Computed properties of TaMoCo5Rh (P4/mmm)

This crystal was built from TaNbCo5Ni (P4/mmm; itself made from NbCo3 by substitution) by replacing Nb by Mo, then replacing Ni by Rh.

We optimised the atoms and lattice with plane-wave r2SCAN in our DFT code, keeping the symmetry. We then ran LDA (VASP) on the result. For comparison we relaxed it with PBEsol (our DFT code) and the machine-learned potential MACE-MPA-0.

Computing times, on virtual CPUs of a shared AMD EPYC server
Method | k-points | One run
r2SCAN (our DFT code) | 11×11×6 | 88 s on 1 CPU
r2SCAN (VASP) | 11×11×6 | not given
PBEsol (our DFT code) | 11×11×6 | 55 s on 1 CPU
LDA (VASP) | 11×11×6 | not given
r2SCAN+rVV10 (our DFT code) | 11×11×6 | 62 s on 1 CPU
MGGAC (VASP) | 11×11×6 | not given
MACE-MPA-0 | n/a | under 1 s on 1 CPU
PBEsol+DMFT (w2dynamics) | 12×12×6 | not given
One run is the wall time to compute the 8-atom cell from scratch, at fixed geometry with those k-points, plus any analysis of its bands, orbitals and charges, which differs between methods. DMFT's k-points and times are for primitive cells, which can have fewer atoms, and one run covers its bands and all the iterations of its loop.

The properties listed below are for a state with no moment on Co. The density of states is a broadened average over interpolated bands, and can be 20% or more from the value at the Fermi level itself. A review of the runs doubts the formation energy and density of states from r2SCAN (our DFT code), r2SCAN+rVV10 (our DFT code) and MGGAC (VASP), as a missing or small moment may come from starting with too little spin, or none.

The crystal is tetragonal (P4/mmm). Its primitive cell in extended XYZ format, in Å:
8
Lattice="3.6438 0 0 0 3.6438 0 0 0 7.1982" pbc="T T T"
Co 1.822 1.822 0
Co 1.822 0 1.703
Co 0 1.822 1.703
Co 1.822 0 5.495
Co 0 1.822 5.495
Rh 1.822 1.822 3.599
Mo 0 0 0
Ta 0 0 3.599

Property | r2SCAN | PBEsol | MACE-MPA-0 | LDA
Formation energy (eV/atom) | −0.020 | −0.206 | −0.165 | n/a
Volume per atom (Å³) | 11.95 | 11.82 | 12.45 | n/a
Bulk modulus (GPa) | n/a | 284 | 244 | n/a
Density of states at E_F (states/eV per atom) | 0.81 | 0.92 | n/a | 0.97
Shear modulus (GPa) | n/a | 157 | 125 | n/a
Debye temperature from elasticity (K) | n/a | 529 | 477 | n/a
Highest phonon at Γ (cm⁻¹) | n/a | 270 | 244 | n/a

It has no band gap in r2SCAN, and the states at the Fermi level are mainly Co d. The hybrid HSE06 in our DFT code has no result, as its electronic state failed the program's own checks. The hybrid HSEsol in our DFT code has no result, as its electronic state failed the program's own checks. Dynamical mean-field theory (PBEsol+DMFT in w2dynamics; U = 7.3 eV and J = 0.88 eV on Co d; U = 3.2 eV and J = 0.53 eV on Mo d; U = 4.5 eV and J = 0.67 eV on Rh d) describes the paramagnet at 600 K. Such results depend on U and J. The paramagnet is a Fermi liquid. It has a mass enhancement of 1.5 and no large unscreened d moment.

At 0 K, PBEsol finds no imaginary vibration at the zone centre.